Relaxed structures from a DFT study of Ce on Ti's site in TiO2 (P42/mnm)

They can include metastable forms and reference structures, such as a clean host or a free molecule. Learned potentials proposed many of the starting structures, and made any amorphous part.

A periodic cell (CeO128Ti63), relaxed in r2SCAN:
192
Lattice="-9.1927 -9.1927 0 9.1927 -9.1927 0 0 -9.1927 11.8124" pbc="T T T"
Ti 0.008 -13.802 0
O 1.402 -12.402 -0.001
O 3.204 -10.599 -0.001
Ti 4.599 -9.208 -0.001
O -5.961 -5.959 -0.001
Ti -2.318 -16.075 1.498
Ti 2.345 -16.045 1.511
O -3.701 -14.689 1.47
O 0.91 -14.685 1.489
O -5.501 -12.889 1.473
O -0.909 -12.905 1.461
O 3.694 -12.89 1.487
Ti -6.888 -11.491 1.499
Ti -2.3 -11.494 1.47
Ti 2.303 -11.502 1.477
Ti 6.837 -11.548 1.505
O -3.71 -10.101 1.463
O 0.901 -10.097 1.462
O 5.487 -10.108 1.489
O -5.488 -8.282 1.488
O -0.904 -8.292 1.464
O 3.707 -8.288 1.462
Ti -2.305 -6.887 1.472
Ti 2.296 -6.895 1.469
O -3.698 -5.499 1.486
O 0.904 -5.486 1.463
O -0.915 -3.709 1.488
O -0.955 -17.433 1.746
O -8.251 -10.137 1.722
O -3.205 -12.397 2.943
O 1.394 -12.393 2.947
O -1.402 -10.596 2.937
O 3.196 -10.591 2.947
Ti 0 -9.195 2.92
O -3.2 -7.797 2.945
O 1.399 -7.794 2.937
O -1.399 -5.996 2.946
O 3.2 -5.993 2.944
O -3.238 -16.962 2.979
O 1.417 -16.974 2.971
O -1.428 -15.151 2.979
O 3.211 -15.175 2.986
Ti -4.601 -13.791 2.96
Ti -0.01 -13.792 2.957
Ti 4.593 -13.791 2.958
O -7.775 -12.423 2.978
O 5.979 -12.408 2.988
O -5.965 -10.614 2.979
O 7.777 -10.612 2.971
Ti -4.595 -9.2 2.956
Ti 4.594 -9.187 2.958
Ti 0.007 -4.595 2.955
Ti -0.001 -18.391 3.094
O 3.692 -17.494 4.431
Ti -2.31 -16.078 4.444
O -3.705 -14.685 4.433
O 0.892 -14.695 4.43
O 5.495 -14.692 4.431
O -5.494 -12.895 4.432
O -0.897 -12.881 4.43
O 3.693 -12.89 4.431
O 8.297 -12.888 4.431
Ti -6.885 -11.505 4.447
Ti -2.307 -11.499 4.417
Ti 2.302 -11.499 4.42
Ti 6.91 -11.478 4.446
O -3.69 -10.09 4.429
O 0.901 -10.098 4.392
O 5.498 -10.088 4.43
O -0.906 -8.292 4.391
O 3.684 -8.3 4.431
Ti -2.307 -6.889 4.415
Ti 2.299 -6.891 4.418
O 0.893 -5.507 4.429
O 0.911 -19.298 4.52
O -0.913 -17.475 4.519
Ti 2.286 -16.101 4.451
Ti -0.004 -9.195 5.834
O -1.401 -19.787 5.926
O -3.212 -16.98 5.917
O 1.399 -16.988 5.927
O 5.98 -16.98 5.889
O -5.997 -15.188 5.892
O -1.409 -15.177 5.917
O 3.198 -15.188 5.917
O 7.783 -15.177 5.89
Ti -4.598 -13.792 5.91
Ti -0.002 -13.79 5.905
Ti 4.598 -13.789 5.899
O -7.787 -12.405 5.918
O -3.203 -12.394 5.892
O 1.405 -12.404 5.891
O 5.992 -12.394 5.916
O -5.985 -10.602 5.919
O -1.403 -10.594 5.882
O 3.208 -10.602 5.892
Ti -4.598 -9.195 5.905
Ti 4.595 -9.194 5.905
O 1.396 -7.795 5.883
Ti -0.002 -4.598 5.905
Ti -0.002 -18.385 5.975
O 0.909 -10.107 7.288
O -0.915 -8.284 7.289
O -0.897 -22.074 7.379
Ti -2.304 -20.691 7.389
Ti 2.303 -20.691 7.391
O -3.689 -19.283 7.379
O 0.901 -19.29 7.418
O -5.501 -17.492 7.378
O -0.905 -17.484 7.417
O 3.685 -17.493 7.379
Ti -6.911 -16.101 7.36
Ti -2.307 -16.083 7.388
Ti 2.303 -16.084 7.392
Ti 6.881 -16.079 7.358
O -8.302 -14.694 7.379
O -3.698 -14.692 7.378
O 0.894 -14.7 7.379
O 5.488 -14.685 7.376
O -5.5 -12.89 7.378
O -0.896 -12.888 7.378
O 3.699 -12.895 7.377
Ti -2.287 -11.477 7.359
Ti 2.308 -11.504 7.364
O -3.695 -10.087 7.379
Ti 0.009 -9.189 8.714
O -7.777 -16.973 8.838
O 5.954 -16.962 8.828
O -5.983 -15.174 8.822
O 7.765 -15.153 8.829
Ti 4.593 -13.788 8.85
O -3.215 -12.407 8.822
O 1.418 -12.424 8.832
O -1.417 -10.612 8.838
O 3.226 -10.614 8.831
Ti -0.01 -22.985 8.854
O -3.203 -21.589 8.865
O 1.394 -21.586 8.863
O -1.402 -19.789 8.872
O 3.196 -19.784 8.864
Ti -4.6 -18.395 8.852
Ti -0.003 -18.388 8.889
Ti 4.592 -18.382 8.854
O -3.2 -16.99 8.861
O 1.399 -16.987 8.872
O -1.399 -15.189 8.861
O 3.201 -15.186 8.866
Ti -4.597 -13.789 8.852
Ti 0.004 -13.792 8.852
O 8.237 -17.435 10.062
O 0.939 -10.138 10.086
O 0.91 -23.877 10.321
O -0.909 -22.098 10.349
O 3.694 -22.083 10.323
Ti -2.3 -20.687 10.339
Ti 2.301 -20.695 10.336
O -3.71 -19.293 10.346
O 0.9 -19.29 10.346
O 5.487 -19.3 10.321
O -5.488 -17.473 10.321
O -0.905 -17.485 10.345
O 3.708 -17.481 10.348
Ti -2.308 -16.082 10.331
Ti 2.296 -16.088 10.339
Ti 6.873 -16.076 10.305
Ti -6.839 -16.033 10.305
O -3.698 -14.692 10.322
O 0.904 -14.679 10.346
O 5.492 -14.689 10.34
O -0.915 -12.901 10.321
O 3.691 -12.888 10.336
Ti -2.347 -11.54 10.296
Ti 2.297 -11.498 10.312
O -1.35 -24.455 11.81
O -3.206 -21.588 11.81
O -1.402 -19.788 11.811
O -6.06 -19.738 11.811
Ti -4.602 -18.377 11.81
Ti -0.002 -18.387 11.811
Ce 9.164 -18.362 11.81
O -3.207 -16.984 11.81
O 1.398 -16.987 11.81
O 6.065 -17.042 11.811
O -7.673 -16.875 11.811
O -1.405 -15.181 11.809
O 3.199 -15.184 11.811
Ti -4.597 -13.79 11.811
Ti -0.011 -13.782 11.81
Ti 4.587 -13.783 11.811
O -3.237 -12.43 11.811
O 1.35 -12.328 11.811
O -1.517 -10.716 11.811

A periodic cell (CeO52Ti25, charge +2), relaxed in r2SCAN:
78
Lattice="9.1927 0 -2.9531 0 4.5963 -8.8593 4.5963 9.1927 0" pbc="T T T"
Ce 9.274 4.774 -11.807
Ti 6.882 6.928 -10.32
O 10.106 8.272 -10.257
O 8.302 10.069 -10.335
Ti 11.435 11.485 -10.285
O 10.093 12.889 -10.303
O 8.268 5.557 -10.081
Ti 4.623 4.698 -8.873
Ti 4.807 9.377 -8.867
O 6.03 10.694 -8.872
O 7.775 12.484 -8.891
O 5.981 6.018 -8.836
O 1.811 6.349 -8.844
O 2.863 7.436 -8.834
O 7.764 7.84 -8.827
Ti 9.181 9.194 -8.849
O 10.578 10.576 -8.83
O 12.388 12.35 -8.842
Ti 9.153 4.509 -8.722
O 10.607 5.972 -8.744
O 5.493 3.705 -7.4
Ti 6.929 6.914 -7.386
O 5.442 8.26 -7.428
O 3.663 10.025 -7.429
O 8.306 10.118 -7.374
O 12.905 10.113 -7.44
Ti 11.457 11.47 -7.361
Ti 7.043 11.591 -7.416
O 3.723 5.507 -7.304
O 8.291 5.503 -7.32
O 10.093 8.275 -7.349
O 0.997 3.706 -7.192
Ti 11.43 6.851 -7.189
Ti 2.377 6.918 -7
Ti 4.609 9.233 -5.967
O 6.021 10.577 -5.988
O 3.269 3.184 -5.891
O 7.756 3.22 -5.92
Ti 4.673 4.599 -5.909
O 6.025 5.988 -5.902
O 7.805 7.795 -5.911
Ti 9.206 9.187 -5.906
O 10.562 10.609 -5.901
Ti 9.131 4.565 -5.833
O 10.569 5.964 -5.828
O 3.235 7.827 -5.736
O 12.876 10.149 -4.676
Ti 2.275 2.24 -4.579
Ti 6.908 6.886 -4.475
O 5.541 8.29 -4.501
Ti 6.877 2.309 -4.441
O 0.906 3.652 -4.36
O 5.555 3.724 -4.392
O 10.112 3.67 -4.449
O 8.279 5.443 -4.373
O 3.722 5.505 -4.408
O 10.132 8.288 -4.445
O 8.312 10.078 -4.422
Ti 11.476 6.846 -4.321
O 3.269 3.228 -3.098
Ti 4.567 9.111 -3.087
O 1.436 1.381 -3.023
Ti 4.627 4.675 -2.981
O 7.878 7.772 -3.003
Ti 9.254 9.195 -2.98
O 6.083 1.354 -2.947
O 7.887 3.087 -2.932
Ti 9.249 4.52 -2.926
O 6.021 6.015 -2.942
O 10.565 5.959 -2.914
O 3.222 7.741 -2.896
O 12.349 7.722 -2.91
Ti 2.391 2.353 -1.819
O 5.59 8.304 -1.666
Ti 7.01 6.955 -1.577
O 3.752 0.932 -1.54
O 5.477 3.686 -1.444
O 3.671 5.424 -1.431

A periodic cell (CeO52Ti25, charge +2), relaxed in HSE06:
78
Lattice="9.1927 0 -2.9531 0 4.5963 -8.8593 4.5963 9.1927 0" pbc="T T T"
Ti 6.813 7.021 -10.253
O 10.089 8.173 -10.322
O 8.29 10.022 -10.322
Ti 11.437 11.374 -10.259
O 10.094 12.855 -10.315
O 8.245 5.648 -9.927
Ti 4.64 4.664 -8.888
O 3.093 7.656 -8.866
Ti 4.597 9.263 -8.872
O 5.944 10.666 -8.891
O 12.347 12.344 -8.886
O 7.807 12.383 -8.865
O 5.953 6.037 -8.807
O 7.727 7.847 -8.8
Ti 9.165 9.132 -8.755
O 10.562 10.545 -8.833
Ti 9.357 4.682 -8.729
O 12.904 10.123 -7.459
O 5.489 3.743 -7.401
O 3.674 5.497 -7.382
O 5.473 8.3 -7.416
O 10.091 8.278 -7.35
O 3.672 10.019 -7.393
O 8.293 10.057 -7.386
Ti 11.49 11.575 -7.433
Ti 6.809 11.671 -7.418
O 0.88 3.758 -7.263
O 8.306 5.508 -7.289
Ti 6.923 6.841 -7.315
Ti 11.496 6.927 -7.212
Ti 2.482 7.045 -7.166
Ti 4.765 9.241 -5.976
O 6.036 10.608 -5.952
O 3.219 3.218 -5.949
O 7.709 3.252 -5.938
Ti 4.558 4.59 -5.944
O 1.493 6.023 -5.858
O 5.989 6.008 -5.88
O 10.588 5.964 -5.904
O 7.771 7.788 -5.868
Ti 9.156 9.284 -5.9
O 10.511 10.65 -5.936
Ti 9.091 4.531 -5.841
O 3.25 7.832 -5.821
O 12.782 10.249 -4.796
Ti 6.728 2.333 -4.472
O 5.516 8.313 -4.473
O 10.109 8.264 -4.453
Ti 2.316 2.299 -4.441
O 10.065 3.587 -4.403
O 0.896 3.699 -4.362
O 5.477 3.733 -4.397
O 8.272 5.424 -4.379
O 3.705 5.505 -4.422
Ti 11.331 6.783 -4.355
Ti 6.916 6.902 -4.429
O 8.351 10.095 -4.405
O 1.437 1.427 -3.099
Ti 4.537 9.276 -3.14
O 3.214 3.183 -2.991
Ti 4.597 4.747 -2.969
O 7.842 7.752 -2.954
Ti 9.241 9.106 -2.953
Ce 8.67 0.239 -2.915
O 6.202 1.264 -2.949
O 7.827 3.067 -2.923
Ti 9.223 4.419 -2.941
O 10.511 5.897 -2.927
O 5.945 6.094 -2.884
O 12.305 7.566 -2.948
O 3.263 7.761 -2.894
O 3.865 0.943 -1.566
Ti 2.42 2.303 -1.6
O 5.474 3.715 -1.479
O 3.634 5.413 -1.469
Ti 7.092 6.781 -1.456
O 5.727 8.734 -1.445
O 1.526 0.695 -0.713

A periodic cell (CeO52Ti25, charge +1, net moment 1 μB), relaxed in HSE06:
78
Lattice="9.1927 0 -2.9531 0 4.5963 -8.8593 4.5963 9.1927 0" pbc="T T T"
O 10.077 8.17 -10.316
O 8.277 10.027 -10.317
Ti 11.448 11.366 -10.261
O 10.101 12.859 -10.317
Ti 6.831 7 -10.241
O 8.216 5.697 -9.845
Ti 4.644 4.668 -8.884
O 3.079 7.639 -8.87
Ti 4.628 9.281 -8.877
O 5.93 10.679 -8.887
O 12.341 12.343 -8.895
O 7.806 12.384 -8.868
O 5.93 6.045 -8.792
O 7.702 7.882 -8.784
Ti 9.168 9.135 -8.753
O 10.551 10.544 -8.827
Ti 9.337 4.723 -8.743
O 12.9 10.126 -7.486
O 5.484 3.744 -7.41
O 3.667 5.49 -7.379
O 5.466 8.302 -7.42
O 3.66 9.998 -7.389
O 8.296 10.058 -7.381
Ti 11.493 11.566 -7.442
Ti 6.819 11.68 -7.4
O 8.306 5.532 -7.273
Ti 6.925 6.859 -7.308
O 10.091 8.275 -7.349
O 0.92 3.75 -7.219
Ti 11.504 6.93 -7.204
Ti 2.478 7.042 -7.164
O 7.688 3.284 -5.964
Ti 4.771 9.242 -5.966
O 6.046 10.608 -5.953
O 3.241 3.207 -5.941
Ti 9.09 4.518 -5.85
Ti 4.568 4.587 -5.936
O 1.494 6.027 -5.854
O 5.989 6.01 -5.883
O 10.589 5.959 -5.916
O 7.769 7.787 -5.864
Ti 9.162 9.299 -5.894
O 10.496 10.66 -5.944
O 3.257 7.829 -5.819
O 12.782 10.302 -4.874
Ti 6.758 2.307 -4.465
O 5.52 8.309 -4.482
O 10.124 8.263 -4.453
Ti 2.303 2.327 -4.427
O 10.053 3.581 -4.403
O 0.894 3.703 -4.359
O 5.483 3.741 -4.403
O 8.265 5.415 -4.375
O 3.707 5.502 -4.42
Ti 6.91 6.9 -4.425
O 8.35 10.085 -4.403
Ti 11.319 6.757 -4.34
O 1.434 1.427 -3.119
Ti 4.528 9.283 -3.124
O 6.192 1.272 -2.951
O 3.221 3.177 -2.99
Ti 4.605 4.728 -2.972
O 7.857 7.739 -2.961
Ti 9.252 9.111 -2.956
Ce 8.67 0.219 -2.916
O 7.813 3.068 -2.914
Ti 9.21 4.413 -2.939
O 10.481 5.886 -2.922
O 5.942 6.098 -2.881
O 12.294 7.474 -2.947
O 3.265 7.764 -2.891
O 3.887 0.952 -1.576
Ti 2.418 2.279 -1.586
O 5.47 3.722 -1.473
O 3.624 5.392 -1.475
Ti 7.086 6.804 -1.457
O 5.766 8.719 -1.509
O 1.574 0.678 -0.772

A periodic cell (CeO52Ti25), relaxed in HSE06:
78
Lattice="9.1927 0 -2.9531 0 4.5963 -8.8593 4.5963 9.1927 0" pbc="T T T"
Ti 6.854 6.932 -10.311
O 10.088 8.283 -10.312
O 8.272 10.053 -10.336
Ti 11.447 11.428 -10.302
O 10.067 12.875 -10.316
O 8.229 5.552 -10.037
Ti 4.618 4.637 -8.854
O 1.551 6.096 -8.857
O 3.25 7.843 -8.859
Ti 4.621 9.208 -8.868
O 10.555 10.574 -8.85
O 5.976 10.658 -8.862
O 7.743 12.426 -8.864
O 12.349 12.354 -8.86
O 5.952 6.03 -8.828
O 10.623 6.009 -8.846
O 7.757 7.816 -8.829
Ti 9.145 9.197 -8.831
Ti 9.259 4.628 -8.727
O 12.894 10.098 -7.452
O 5.474 3.709 -7.4
O 3.712 5.5 -7.362
Ti 6.932 6.874 -7.357
Ti 11.487 6.926 -7.372
Ti 2.348 6.975 -7.363
O 5.504 8.327 -7.399
O 10.074 8.294 -7.376
O 3.7 10.09 -7.392
O 8.284 10.085 -7.38
Ti 6.904 11.542 -7.372
Ti 11.511 11.509 -7.409
O 8.292 5.5 -7.312
O 0.924 3.672 -7.18
Ti 4.647 9.216 -5.956
O 3.228 3.184 -5.893
O 7.742 3.216 -5.931
Ti 4.576 4.589 -5.93
O 6.003 5.994 -5.902
O 10.576 5.974 -5.918
O 3.211 7.805 -5.89
O 7.789 7.783 -5.898
Ti 9.205 9.207 -5.9
O 6.034 10.584 -5.888
O 10.541 10.612 -5.925
Ti 9.175 4.532 -5.843
O 12.829 10.149 -4.728
Ti 6.809 2.303 -4.452
O 5.508 8.286 -4.497
Ti 2.318 2.249 -4.408
O 0.894 3.674 -4.358
O 5.5 3.7 -4.422
O 10.09 3.678 -4.422
O 8.276 5.449 -4.402
O 3.712 5.491 -4.435
Ti 11.415 6.805 -4.442
Ti 6.903 6.862 -4.449
O 10.081 8.277 -4.447
O 8.321 10.082 -4.41
Ti 4.584 9.165 -3.083
Ce 9.074 0.111 -2.951
O 6.084 1.331 -2.951
O 1.454 1.406 -2.955
O 3.226 3.21 -2.964
Ti 4.588 4.651 -2.978
O 10.539 5.931 -2.956
O 6.006 5.991 -2.97
O 12.252 7.666 -2.953
O 3.178 7.761 -2.967
O 7.823 7.763 -2.968
O 7.838 3.081 -2.947
Ti 9.17 4.568 -2.909
Ti 9.185 9.123 -2.944
O 5.521 8.265 -1.674
O 3.74 0.911 -1.502
Ti 2.376 2.337 -1.501
O 5.511 3.72 -1.484
O 3.699 5.491 -1.495
Ti 6.862 6.925 -1.48

A periodic cell (CeO52Ti25, charge +2), relaxed in DD-RSH-CAM:
78
Lattice="9.1927 0 -2.9531 0 4.5963 -8.8593 4.5963 9.1927 0" pbc="T T T"
O 10.085 8.175 -10.323
O 8.296 10.019 -10.317
Ti 11.431 11.36 -10.255
O 10.084 12.856 -10.316
Ti 6.822 7.012 -10.249
O 8.25 5.65 -9.938
Ti 4.643 4.661 -8.885
O 3.07 7.635 -8.87
Ti 4.64 9.297 -8.875
O 5.949 10.673 -8.887
O 12.319 12.327 -8.893
O 7.798 12.38 -8.863
O 5.953 6.036 -8.811
O 7.724 7.843 -8.8
Ti 9.173 9.125 -8.755
O 10.559 10.54 -8.828
Ti 9.374 4.717 -8.735
O 12.908 10.125 -7.461
O 5.479 3.744 -7.399
O 3.678 5.494 -7.379
O 5.473 8.305 -7.416
O 3.678 10.016 -7.396
O 8.303 10.044 -7.384
Ti 11.48 11.575 -7.437
Ti 6.818 11.676 -7.404
O 0.883 3.755 -7.259
O 8.311 5.508 -7.297
Ti 6.923 6.849 -7.316
O 10.093 8.279 -7.345
Ti 11.519 6.941 -7.216
Ti 2.484 7.052 -7.179
Ti 4.759 9.243 -5.973
O 6.042 10.615 -5.952
O 3.213 3.219 -5.945
O 7.704 3.25 -5.94
Ti 4.558 4.604 -5.937
O 1.499 6.029 -5.859
O 5.995 6.01 -5.882
O 10.599 5.971 -5.909
O 7.766 7.778 -5.869
Ti 9.162 9.282 -5.899
O 10.51 10.652 -5.929
Ti 9.089 4.529 -5.849
O 3.254 7.835 -5.824
O 12.78 10.245 -4.779
Ti 6.739 2.335 -4.477
O 5.514 8.317 -4.468
Ti 2.318 2.308 -4.443
O 10.057 3.59 -4.412
O 0.896 3.707 -4.374
O 5.469 3.737 -4.401
O 8.279 5.419 -4.386
O 3.717 5.51 -4.417
Ti 11.319 6.763 -4.362
Ti 6.908 6.902 -4.427
O 10.102 8.26 -4.444
O 8.349 10.087 -4.405
O 1.433 1.435 -3.103
Ti 4.548 9.297 -3.133
O 3.213 3.18 -2.99
Ti 4.604 4.733 -2.965
O 7.837 7.746 -2.95
Ti 9.24 9.112 -2.954
Ce 8.652 0.202 -2.907
O 6.206 1.265 -2.946
O 7.817 3.07 -2.921
Ti 9.223 4.417 -2.949
O 10.509 5.888 -2.93
O 5.961 6.086 -2.884
O 12.285 7.548 -2.944
O 3.254 7.767 -2.89
O 3.851 0.933 -1.559
Ti 2.421 2.293 -1.598
O 5.473 3.722 -1.477
O 3.646 5.414 -1.466
Ti 7.109 6.785 -1.461
O 5.714 8.745 -1.448
O 1.499 0.71 -0.716

A periodic cell (CeO52Ti25, charge +1, net moment 1 μB), relaxed in DD-RSH-CAM:
78
Lattice="9.1927 0 -2.9531 0 4.5963 -8.8593 4.5963 9.1927 0" pbc="T T T"
O 10.078 8.176 -10.315
O 8.286 10.023 -10.314
Ti 11.439 11.359 -10.273
O 10.091 12.859 -10.313
Ti 6.84 6.994 -10.238
O 8.205 5.675 -9.835
Ti 4.645 4.664 -8.884
O 3.055 7.615 -8.868
Ti 4.657 9.303 -8.874
O 5.943 10.683 -8.886
O 12.319 12.324 -8.892
O 7.801 12.383 -8.867
O 5.928 6.05 -8.79
O 10.686 6.034 -8.805
O 7.708 7.868 -8.786
Ti 9.172 9.136 -8.758
O 10.548 10.54 -8.825
Ti 9.341 4.734 -8.731
O 12.905 10.126 -7.49
O 5.478 3.748 -7.408
O 3.669 5.489 -7.37
O 5.471 8.311 -7.418
O 3.669 10.002 -7.392
O 8.303 10.046 -7.378
Ti 11.477 11.565 -7.443
Ti 6.823 11.681 -7.389
O 8.305 5.526 -7.266
Ti 6.92 6.861 -7.31
O 10.091 8.277 -7.345
O 0.925 3.741 -7.187
Ti 11.507 6.93 -7.208
Ti 2.476 7.049 -7.167
O 7.688 3.274 -5.963
Ti 4.758 9.245 -5.964
O 3.24 3.209 -5.936
Ti 9.092 4.523 -5.85
Ti 4.567 4.601 -5.931
O 5.99 6.013 -5.882
O 10.596 5.963 -5.91
O 7.764 7.782 -5.864
Ti 9.161 9.282 -5.896
O 6.05 10.608 -5.949
O 10.493 10.66 -5.935
O 3.256 7.827 -5.82
O 12.777 10.294 -4.877
Ti 6.755 2.325 -4.483
O 5.516 8.313 -4.482
Ti 2.31 2.327 -4.435
O 10.05 3.58 -4.408
O 0.894 3.707 -4.358
O 5.481 3.744 -4.402
O 8.268 5.409 -4.378
O 3.714 5.501 -4.414
Ti 6.9 6.91 -4.421
O 10.115 8.26 -4.449
O 8.349 10.077 -4.405
Ti 11.326 6.762 -4.347
O 1.429 1.44 -3.126
Ti 4.532 9.303 -3.122
O 6.178 1.287 -2.96
O 3.221 3.175 -2.991
Ti 4.605 4.717 -2.961
O 7.858 7.733 -2.963
Ti 9.261 9.128 -2.959
Ce 8.681 0.22 -2.919
O 7.809 3.065 -2.912
Ti 9.21 4.423 -2.949
O 10.485 5.872 -2.93
O 5.957 6.089 -2.883
O 12.262 7.477 -2.936
O 3.253 7.765 -2.893
O 3.887 0.947 -1.573
Ti 2.417 2.272 -1.593
O 5.475 3.726 -1.469
O 3.643 5.4 -1.471
Ti 7.104 6.81 -1.468
O 5.775 8.724 -1.537
O 1.578 0.676 -0.795

A periodic cell (CeO52Ti25), relaxed in DD-RSH-CAM:
78
Lattice="9.1927 0 -2.9531 0 4.5963 -8.8593 4.5963 9.1927 0" pbc="T T T"
Ti 6.854 6.931 -10.309
O 10.086 8.287 -10.313
O 8.277 10.049 -10.337
Ti 11.446 11.429 -10.302
O 10.064 12.879 -10.317
O 8.231 5.55 -10.034
Ti 4.617 4.634 -8.853
O 1.555 6.101 -8.858
O 3.246 7.839 -8.859
Ti 4.619 9.209 -8.867
O 5.981 10.657 -8.862
O 7.742 12.421 -8.864
O 12.346 12.35 -8.86
O 5.956 6.034 -8.828
O 10.626 6.012 -8.847
O 7.754 7.812 -8.828
Ti 9.146 9.196 -8.833
O 10.559 10.577 -8.849
Ti 9.258 4.625 -8.729
O 12.897 10.094 -7.452
O 5.472 3.712 -7.399
O 3.716 5.497 -7.364
Ti 6.929 6.874 -7.357
Ti 11.487 6.924 -7.373
Ti 2.348 6.973 -7.363
O 5.501 8.329 -7.4
O 10.071 8.297 -7.376
O 3.703 10.086 -7.392
O 8.288 10.081 -7.379
Ti 6.903 11.539 -7.373
Ti 11.508 11.507 -7.408
O 8.295 5.496 -7.313
O 0.923 3.675 -7.181
Ti 4.645 9.215 -5.955
O 3.224 3.18 -5.893
O 7.739 3.213 -5.932
Ti 4.576 4.589 -5.929
O 6.007 5.997 -5.902
O 10.579 5.978 -5.918
O 3.207 7.801 -5.89
O 7.786 7.779 -5.898
Ti 9.204 9.206 -5.901
O 6.037 10.587 -5.889
O 10.545 10.617 -5.924
Ti 9.174 4.536 -5.845
O 12.83 10.146 -4.729
Ti 6.813 2.305 -4.452
O 5.505 8.289 -4.497
Ti 2.319 2.252 -4.409
O 0.891 3.679 -4.357
O 5.496 3.704 -4.423
O 10.088 3.682 -4.423
O 8.28 5.447 -4.401
O 3.715 5.488 -4.435
Ti 11.417 6.808 -4.442
Ti 6.903 6.863 -4.448
O 10.077 8.28 -4.446
O 8.324 10.078 -4.411
Ti 4.586 9.165 -3.082
O 6.087 1.336 -2.951
O 1.456 1.409 -2.955
O 3.223 3.207 -2.965
Ti 4.589 4.649 -2.976
O 10.543 5.935 -2.956
O 6.01 5.994 -2.97
O 12.248 7.662 -2.952
O 3.174 7.759 -2.967
O 7.819 7.761 -2.968
Ce 9.072 0.114 -2.95
O 7.836 3.08 -2.946
Ti 9.172 4.568 -2.911
Ti 9.185 9.126 -2.944
O 5.517 8.266 -1.674
O 3.743 0.907 -1.501
Ti 2.375 2.338 -1.501
O 5.507 3.723 -1.483
O 3.701 5.487 -1.494
Ti 6.862 6.924 -1.48
